Relaxed structures: In4PAs2Sb

In In4PAs2Sb, every In atom was replaced by Al or Ga. Each began in the structure of In4PAs2Sb, and the atoms and the lattice relaxed within its symmetry.

In4PAs2Sb (R3m), relaxed in PBEsol (VASP):
{"group": "R3m", "cell": {"a": 4.344, "c": 42.66}, "sites": [["As", "3a", 0, 0, 0.0024], ["As", "3a", 0, 0, 0.751], ["In", "3a", 0, 0, 0.0643], ["In", "3a", 0, 0, 0.3156], ["In", "3a", 0, 0, 0.5567], ["In", "3a", 0, 0, 0.813], ["P", "3a", 0, 0, 0.4972], ["Sb", "3a", 0, 0, 0.2497]]}

Al4PAs2Sb (R3m), relaxed in PBEsol (VASP):
{"group": "R3m", "cell": {"a": 4.062, "c": 39.924}, "sites": [["Al", "3a", 0, 0, 0.1872], ["Al", "3a", 0, 0, 0.4438], ["Al", "3a", 0, 0, 0.6839], ["Al", "3a", 0, 0, 0.9356], ["As", "3a", 0, 0, 0.2489], ["As", "3a", 0, 0, 0.9973], ["P", "3a", 0, 0, 0.5032], ["Sb", "3a", 0, 0, 0.7503]]}

Al4PAs2Sb (R3m), relaxed in LDA (Quantum ESPRESSO):
{"group": "R3m", "cell": {"a": 4.028, "c": 39.58}, "sites": [["Al", "3a", 0, 0, 0.1872], ["Al", "3a", 0, 0, 0.4436], ["Al", "3a", 0, 0, 0.684], ["Al", "3a", 0, 0, 0.9356], ["As", "3a", 0, 0, 0.2489], ["As", "3a", 0, 0, 0.9973], ["P", "3a", 0, 0, 0.503], ["Sb", "3a", 0, 0, 0.7503]]}

Ga4PAs2Sb (R3m), relaxed in PBEsol (VASP):
{"group": "R3m", "cell": {"a": 4.047, "c": 39.667}, "sites": [["As", "3a", 0, 0, 0.2489], ["As", "3a", 0, 0, 0.9975], ["Ga", "3a", 0, 0, 0.1869], ["Ga", "3a", 0, 0, 0.4436], ["Ga", "3a", 0, 0, 0.6842], ["Ga", "3a", 0, 0, 0.9355], ["P", "3a", 0, 0, 0.5027], ["Sb", "3a", 0, 0, 0.7507]]}

Ga4PAs2Sb (R3m), held on the lattice of In4PAs2Sb, relaxed in PBEsol (VASP):
{"group": "R3m", "cell": {"a": 4.344, "c": 42.66}, "sites": [["As", "3a", 0, 0, 0.2488], ["As", "3a", 0, 0, 0.9972], ["Ga", "3a", 0, 0, 0.1871], ["Ga", "3a", 0, 0, 0.4439], ["Ga", "3a", 0, 0, 0.6839], ["Ga", "3a", 0, 0, 0.9352], ["P", "3a", 0, 0, 0.502], ["Sb", "3a", 0, 0, 0.7518]]}
